Crystal record: VMo7N8 (P3m1)

The starting structure is that of MoN (P6_3mc), with 1/8 of the Mo replaced by V in one ordered arrangement.

The geometry is from PBEsol (VASP, 520 eV cutoff) under symmetry constraints. Values from the machine-learned potential SevenNet-0 follow a separate relaxation.

Computing times, on virtual CPUs of a shared server
Method | k-points | One run
PBEsol (VASP) | 7×7×6 | not given
r2SCAN (Quantum ESPRESSO) | 7×7×6 | 8 min on 16 CPUs
SevenNet-0 | n/a | under 1 s on 1 CPU
One run is the wall time to compute the 16-atom cell from scratch, at fixed geometry with those k-points, plus any analysis of its bands, orbitals and charges, which differs between methods.

The density of states is a broadened average over interpolated bands, and can be 20% or more from the value at the Fermi level itself.

data_VMo7N8
_symmetry_space_group_name_H-M 'P3m1'
_symmetry_Int_Tables_number 156
_cell_length_a 5.659
_cell_length_b 5.659
_cell_length_c 5.582
_cell_angle_alpha 90
_cell_angle_beta 90
_cell_angle_gamma 120
loop_
_atom_site_label
_atom_site_fract_x
_atom_site_fract_y
_atom_site_fract_z
N1 0.3276 0.1638 0.7411
N2 0.1644 0.3287 0.2507
N3 0.6667 0.3333 0.2257
N4 0.3333 0.6667 0.7257
V1 0 0 0.4854
Mo1 0.5088 0.0175 0.492
Mo2 0.0165 0.5083 0.993
Mo3 0 0 0.9869

At 0 K, SevenNet-0 finds no imaginary vibration at the zone centre.

Formation energy (eV/atom): PBEsol gives −0.717, SevenNet-0 gives −0.558
Volume per atom (Å³): PBEsol gives 9.67, SevenNet-0 gives 10.11
Bulk modulus (GPa): SevenNet-0 gives 349
Density of states within 0.4 eV of E_F (states/eV per atom): PBEsol gives 0.44

It has no band gap in PBEsol, and the states at the Fermi level are mainly Mo d.